Computed properties of AgBiTeCl2 (Cmcm)

This crystal was modelled from AgBiSCl2 (Cmcm) by replacing S by Te.

Method
Quantum ESPRESSO relaxed the cell in PBEsol, with PseudoDojo 0.4.1 norm-conserving PBEsol pseudopotentials, cutoffs of 80 Ry for the orbitals and 320 Ry for the density, and Gaussian smearing of 0.02 eV. A copy was also relaxed with the machine-learned potential SevenNet-l3i5+D3(BJ).

Computing times, on virtual CPUs of a shared server
Method | k-points | One run
PBEsol (Quantum ESPRESSO) | 7×7×3 | 7.2 min on 8 CPUs
SevenNet-l3i5+D3(BJ) | n/a | under 1 s on 1 CPU
One run is the wall time to compute the 10-atom cell from scratch, at fixed geometry with those k-points, plus any analysis of its bands, orbitals and charges, which differs between methods.

A machine-learned potential finds that this structure, once disturbed, distorts and gains at least 18 meV per atom. Spin-orbit coupling is left out of the properties listed below, though the crystal holds Bi and Te.

Structure
data_AgBiTeCl2
_symmetry_space_group_name_H-M 'Cmcm'
_symmetry_Int_Tables_number 63
_cell_length_a 4.2
_cell_length_b 14.91
_cell_length_c 8.863
_cell_angle_alpha 90
_cell_angle_beta 90
_cell_angle_gamma 90
loop_
_atom_site_label
_atom_site_fract_x
_atom_site_fract_y
_atom_site_fract_z
Te1 0 0.0897 0.25
Cl1 0 0.3305 0.0629
Ag1 0 0 0
Bi1 0 0.7312 0.25

Ag has 4 Cl at 3.33 and 2 Te at 2.59 Å; Bi has 6 Cl at 2.92 to 3.06 and 2 Te at 2.98 Å.

Stability
At 0 K, SevenNet-l3i5+D3(BJ) finds it unstable, with imaginary vibration at the zone centre (down to 52i cm⁻¹).

Properties
Property | PBEsol | SevenNet-l3i5+D3(BJ)
Band gap (eV) | 1.70 | n/a
Formation energy (eV/atom) | −0.524 | −0.567
Volume per atom (Å³) | 27.75 | 27.84
Harmonic-mean electron mass (m_e) | 0.265 | n/a

In PBEsol the gap is direct. mBJ in the program VASP has no result, as it failed a test of convergence.